HfZrF8 (C222)

This crystal was modelled from HfCl4 (P2/c) by replacing 50% of the Hf by Zr in an ordered pattern, then replacing Cl by F.

PBE+D3(BJ): plane-wave DFT (our DFT code), gave the structure
HSE06@PBE: hybrid DFT (GPAW), at the PBE+D3(BJ) geometry
PET-MAD-S 1.6+D3(BJ): machine-learned potential, relaxed for itself

Computing times, on virtual CPUs of a shared Intel Xeon (Granite Rapids) server
Method | k-points | One run
PBE+D3(BJ) (our DFT code) | 6×5×6 | 71 s on 1 CPU
HSE06@PBE (GPAW) | 3×2×3 | not given
PET-MAD-S 1.6+D3(BJ) | n/a | under 1 s on 1 CPU
One run is the wall time to compute the 10-atom cell from scratch, at fixed geometry with those k-points, plus any analysis of its bands, orbitals and charges, which differs between methods.

An atom moved by 1.1 Å as the cell relaxed, so its bonds may not be those that it was built with. The cell's proportions changed by 34% as it relaxed.

Orthorhombic, C222 (No. 21), with a = 4.998 Å, b = 10.107 Å, c = 4.986 Å
F 8l (0.185, 0.1089, 0.186), 8l (0.184, 0.6089, 0.313)
Zr 2d (0, 0, 1/2)
Hf 2b (0, 1/2, 0)

Hf has 8 F at 2.12 to 2.13 Å; Zr has 8 F at 2.13 to 2.14 Å.

Band gap (eV): PBE+D3(BJ) gives 5.78, HSE06@PBE gives 8.46
Formation energy (eV/atom): PBE+D3(BJ) gives −3.655, PET-MAD-S 1.6+D3(BJ) gives −4.006
Volume per atom (Å³): PBE+D3(BJ) gives 12.59, PET-MAD-S 1.6+D3(BJ) gives 12.03
Mean static permittivity: PBE+D3(BJ) gives 10.2
Long-wavelength refractive index: PBE+D3(BJ) gives 1.63
Highest TO phonon at Γ (cm⁻¹): PBE+D3(BJ) gives 544, PET-MAD-S 1.6+D3(BJ) gives 570

In PBE+D3(BJ) the gap is nearly direct; the valence edge is mainly F p; the conduction edge is mainly Zr d.

At 0 K, PBE+D3(BJ) finds almost no stiffness against one strain.